Crystal record: ThCoZn4 (Cmcm)

This crystal was modelled from ThCoGa4 (Cmcm) by replacing Ga by Zn.

Method
The DFT code relaxed the cell in r2SCAN, with the DFT code's soft PAW datasets, plane waves to 500 eV, Gaussian smearing of 0.1 eV. A copy was also relaxed with PBEsol and the machine-learned potential PET-OMat-S.

Computing times, on virtual CPUs of a shared Intel Xeon (Granite Rapids) server
Method | k-points | One run
r2SCAN | 8×5×8 | 2.9 min on 4 CPUs
PBEsol | 8×5×8 | 3.1 min on 1 CPU
r2SCAN (second run) | 8×5×8 | 3.3 min on 2 CPUs
PET-OMat-S | n/a | under 1 s on 1 CPU
One run is the wall time to compute the 12-atom cell from scratch, at fixed geometry with those k-points, plus any analysis of its bands, orbitals and charges, which differs between methods.

The properties listed below are for a state with no moment on Co. The density of states is a broadened average over interpolated bands, and can be 20% or more from the value at the Fermi level itself.

Structure
The crystal is orthorhombic (Cmcm). Its primitive cell in extended XYZ format, in Å:
12
Lattice="0 0 -3.989 6.845 0 0 0 -7.5522 -1.9945" pbc="T T T"
Co 1.711 -3.862 -3.989
Co 5.134 -3.69 -1.995
Zn 0 0 0
Zn 3.423 0 0
Zn 6.378 -2.745 -3.989
Zn 0.467 -4.807 -1.995
Zn 2.955 -4.807 -1.995
Zn 3.89 -2.745 -3.989
Zn 5.134 -1.243 -1.995
Zn 1.711 -6.309 -3.989
Th 1.711 -1.916 -1.995
Th 5.134 -5.636 -3.989

Stability
At 0 K, PBEsol finds it unstable against strain.

Properties
Formation energy (eV/atom): r2SCAN gives −0.122, PBEsol gives −0.162, PET-OMat-S gives −0.190
Volume per atom (Å³): r2SCAN gives 17.18, PBEsol gives 16.75, PET-OMat-S gives 17.73
Density of states within 0.4 eV of E_F (states/eV per atom): r2SCAN gives 0.67, PBEsol gives 0.67

It has no band gap in r2SCAN, and the states at the Fermi level are mainly Co d and Th d.